Relaxed structures: BaScP2O8

One point defect at a time was put into BaScP2O8: P vacancy; Li interstitial. The perfect cell has 36 atoms. Its lattice was held, and the atoms relaxed.

BaScP2O8 (P-3m1), relaxed in r2SCAN+SOC:
{"group": "P-3m1", "cell": {"a": 5.277, "c": 7.427}, "sites": [["Ba", "1a", 0, 0, 0], ["O", "2d", "1/3", "2/3", 0.0493], ["O", "6i", 0.1752, 0.3503, 0.3237], ["P", "2d", "1/3", "2/3", 0.2552], ["Sc", "1b", 0, 0, 0.5]]}

A neutral P vacancy in BaScP2O8 (P-3m1), 36-atom cell, relaxed in r2SCAN:
{"group": "R3", "cell": {"a": 9.141, "c": 22.284}, "sites": [["Ba", "9b", 0.0051, 0.6773, 0.6654], ["O", "3a", 0, 0, 0.0167], ["O", "3a", 0, 0, 0.3209], ["O", "3a", 0, 0, 0.6855], ["O", "9b", 0.0033, 0.9119, 0.443], ["O", "9b", 0.0055, 0.4872, 0.5634], ["O", "9b", 0.0056, 0.8422, 0.1081], ["O", "9b", 0.0077, 0.4998, 0.2272], ["O", "9b", 0.0266, 0.3434, 0.3169], ["O", "9b", 0.1613, 0.3383, 0.2191], ["O", "9b", 0.1713, 0.1465, 0.7768], ["P", "3a", 0, 0, 0.0847], ["P", "3a", 0, 0, 0.7537], ["P", "9b", 0.013, 0.3431, 0.2486], ["Sc", "9b", 0.0007, 0.6423, 0.5053]]}

A neutral P vacancy in BaScP2O8 (P-3m1), 36-atom cell, relaxed in PBEsol:
{"group": "R3", "cell": {"a": 9.123, "c": 22.125}, "sites": [["Ba", "9b", 0.0071, 0.6833, 0.9986], ["O", "3a", 0, 0, 0.0176], ["O", "3a", 0, 0, 0.3483], ["O", "3a", 0, 0, 0.6535], ["O", "9b", 0, 0.4928, 0.2192], ["O", "9b", 0.0021, 0.9108, 0.7751], ["O", "9b", 0.0032, 0.8399, 0.4408], ["O", "9b", 0.0098, 0.4907, 0.8984], ["O", "9b", 0.0115, 0.5025, 0.5601], ["O", "9b", 0.0304, 0.3479, 0.6517], ["O", "9b", 0.1723, 0.1475, 0.1099], ["P", "3a", 0, 0, 0.0867], ["P", "3a", 0, 0, 0.4171], ["P", "9b", 0.0134, 0.3436, 0.5827], ["Sc", "9b", 0.0005, 0.6411, 0.8389]]}

A neutral P vacancy in BaScP2O8 (P-3m1), 36-atom cell, relaxed in r2SCAN+SOC:
{"group": "R3", "cell": {"a": 9.14, "c": 22.281}, "sites": [["Ba", "9b", 0.0047, 0.6608, 0.6655], ["O", "3a", 0, 0, 0.0189], ["O", "3a", 0, 0, 0.35], ["O", "3a", 0, 0, 0.654], ["O", "9b", 0.0036, 0.912, 0.7762], ["O", "9b", 0.0051, 0.8419, 0.4414], ["O", "9b", 0.0057, 0.4874, 0.8966], ["O", "9b", 0.0078, 0.4999, 0.5609], ["O", "9b", 0.0266, 0.342, 0.6502], ["O", "9b", 0.1613, 0.3383, 0.5522], ["O", "9b", 0.1716, 0.1461, 0.1101], ["P", "3a", 0, 0, 0.087], ["P", "3a", 0, 0, 0.418], ["P", "9b", 0.013, 0.3428, 0.5819], ["Sc", "9b", 0.0008, 0.6425, 0.8386]]}

A neutral Li interstitial in BaScP2O8 (P-3m1), 36-atom cell, relaxed in r2SCAN:
{"group": "R3", "cell": {"a": 9.141, "c": 22.284}, "sites": [["Ba", "9b", 0.0031, 0.3537, 0.9995], ["Li", "3a", 0, 0, 0.0798], ["O", "3a", 0, 0, 0.3143], ["O", "3a", 0, 0, 0.6486], ["O", "3a", 0, 0, 0.9911], ["O", "9b", 0.0052, 0.6778, 0.3523], ["O", "9b", 0.0147, 0.1656, 0.5576], ["O", "9b", 0.0175, 0.1664, 0.223], ["O", "9b", 0.0188, 0.1673, 0.8986], ["O", "9b", 0.1664, 0.7939, 0.4475], ["O", "9b", 0.1777, 0.8138, 0.1087], ["O", "9b", 0.1849, 0.7966, 0.7725], ["P", "3a", 0, 0, 0.2456], ["P", "3a", 0, 0, 0.5798], ["P", "3a", 0, 0, 0.9221], ["P", "9b", 0.0017, 0.6627, 0.7541], ["Sc", "9b", 0.0089, 0.3407, 0.5009]]}

A neutral Li interstitial in BaScP2O8 (P-3m1), 36-atom cell, relaxed in PBEsol:
{"group": "R3", "cell": {"a": 9.123, "c": 22.125}, "sites": [["Ba", "9b", 0.0039, 0.3554, 0.6663], ["Li", "3a", 0, 0, 0.7472], ["O", "3a", 0, 0, 0.3169], ["O", "3a", 0, 0, 0.6593], ["O", "3a", 0, 0, 0.9827], ["O", "9b", 0.0061, 0.6794, 0.0173], ["O", "9b", 0.0104, 0.1647, 0.2247], ["O", "9b", 0.0132, 0.1655, 0.8902], ["O", "9b", 0.0155, 0.1669, 0.5658], ["O", "9b", 0.1668, 0.7958, 0.1138], ["O", "9b", 0.178, 0.8161, 0.7748], ["O", "9b", 0.1855, 0.7986, 0.4384], ["P", "3a", 0, 0, 0.2474], ["P", "3a", 0, 0, 0.5896], ["P", "3a", 0, 0, 0.9133], ["P", "9b", 0.0016, 0.6627, 0.4199], ["Sc", "9b", 0.0089, 0.3407, 0.1673]]}

A neutral Li interstitial in BaScP2O8 (P-3m1), 36-atom cell, relaxed in r2SCAN+SOC:
{"group": "R3", "cell": {"a": 9.14, "c": 22.281}, "sites": [["Ba", "9b", 0.0028, 0.3533, 0.6662], ["Li", "3a", 0, 0, 0.7465], ["O", "3a", 0, 0, 0.3152], ["O", "3a", 0, 0, 0.6579], ["O", "3a", 0, 0, 0.981], ["O", "9b", 0.005, 0.6772, 0.0189], ["O", "9b", 0.0144, 0.1655, 0.2242], ["O", "9b", 0.017, 0.1662, 0.8897], ["O", "9b", 0.0182, 0.167, 0.5653], ["O", "9b", 0.1663, 0.794, 0.114], ["O", "9b", 0.1777, 0.8139, 0.7753], ["O", "9b", 0.1849, 0.7966, 0.4392], ["P", "3a", 0, 0, 0.2465], ["P", "3a", 0, 0, 0.5889], ["P", "3a", 0, 0, 0.9123], ["P", "9b", 0.0018, 0.6627, 0.4208], ["Sc", "9b", 0.009, 0.3407, 0.1675]]}
